MnHgCoF6 (P42nm)

The starting structure is that of LiCuCoF6 (P42nm), with Cu replaced by Mn, and Li replaced by Hg.

VASP relaxed the atoms and the lattice in PBE+U, with PBE PAW potentials (F, Mn_pv, Co, Hg), a 520 eV cutoff, Gaussian smearing of 0.05 eV, U = 3.9 eV on Mn d, U = 3.32 eV on Co d and 5×5×2 k-points along the computed cell's own vectors. r2SCAN was run once at that geometry, with no U, from the same starting spins. The spins are collinear and spin–orbit coupling is left out, so no moment has an orbital part. An atom's moment is the part within a sphere round it, so the atoms' moments needn't add up to the cell's. In a test, such moments on V to Ni lay typically 0.2 to 0.4 μB from measured ordered moments. In a test, a search of spin orders like the one below ended with antiparallel spins for three in four known antiferromagnets, and with parallel ones for seven in eight ferromagnets.

Computing times, on virtual CPUs of a shared Intel Xeon server
Method | k-points | Work | Runs | Total CPU time
PBE+U (VASP) | 5×5×2 | 1 cell of 18 atoms, relaxed | 4 | 66 min
r2SCAN (VASP) | 5×5×2 | 1 cell of 18 atoms, fixed geometry | 1 | 48 min
A total includes any relaxation, mostly from another method's geometry, and further runs for band edges, spin states, other properties or references, whose cells and meshes can differ.

The PBE+U formation energy is against the pure elements, each relaxed by the same method but with no U on Mn or Co. It includes the fitted corrections of Wang et al. (2021) that the Materials Project uses: −0.462 eV for each F, −1.668 eV for each Mn and −1.638 eV for each Co. In a test on known compounds, such values lay typically 0.05 eV per atom from measured enthalpies, and over 0.18 in one case of ten. It doesn't show whether the crystal is stable against other compounds.

The crystal is tetragonal (P42nm). Its 18-atom cell in POSCAR format:
MnHgCoF6
1.0
5.0259 0 0
0 5.0259 0
0 0 10.2387
F Mn Co Hg
12 2 2 2
Direct
0.1772 0.8228 0.1715
0.1986 0.8014 0.4829
0.211 0.789 0.8457
0.8228 0.1772 0.1715
0.8014 0.1986 0.4829
0.789 0.211 0.8457
0.3014 0.3014 0.9829
0.289 0.289 0.3457
0.3228 0.3228 0.6715
0.711 0.711 0.3457
0.6772 0.6772 0.6715
0.6986 0.6986 0.9829
0.5 0.5 0.4987
0 0 0.9987
0.5 0.5 0.8341
0 0 0.3341
0.5 0.5 0.1671
0 0 0.6671

Spin moments in μB, in the same order of atoms:
PBE+U: 0.04 0.04 0.04 0.04 0.04 0.04 0.04 0.04 0.04 0.04 0.04 0.04 4.69 4.69 2.81 2.81 0.01 0.01
r2SCAN: 0.05 0.05 0.06 0.05 0.05 0.06 0.05 0.06 0.05 0.06 0.05 0.05 4.63 4.63 2.79 2.79 0.01 0.01

Property | Method and value
Net spin moment of the 18-atom cell | PBE+U gives 16.00 μB, r2SCAN gives 16.00 μB
Formation energy | PBE+U gives −2.331 eV/atom
Volume | PBE+U gives 14.37 Å³ per atom

In PBE+U the state given has parallel spins, and a gap at the computed k-points. Its spins started with sizes of 5 μB on Mn and 4 μB on Co. The crystal was first relaxed from a start with parallel spins, and two other patterns of signs were then tried at that geometry. The first state is the one given. The nearest other had antiparallel spins that don't cancel, with a net moment of 4.00 μB for this cell, and lay 21 meV per atom of Co or Mn above it. An order that wasn't tried may lie lower. The relaxation kept the symmetry of the atoms and their starting spins. Any distortions of under 0.02 Å were then averaged out.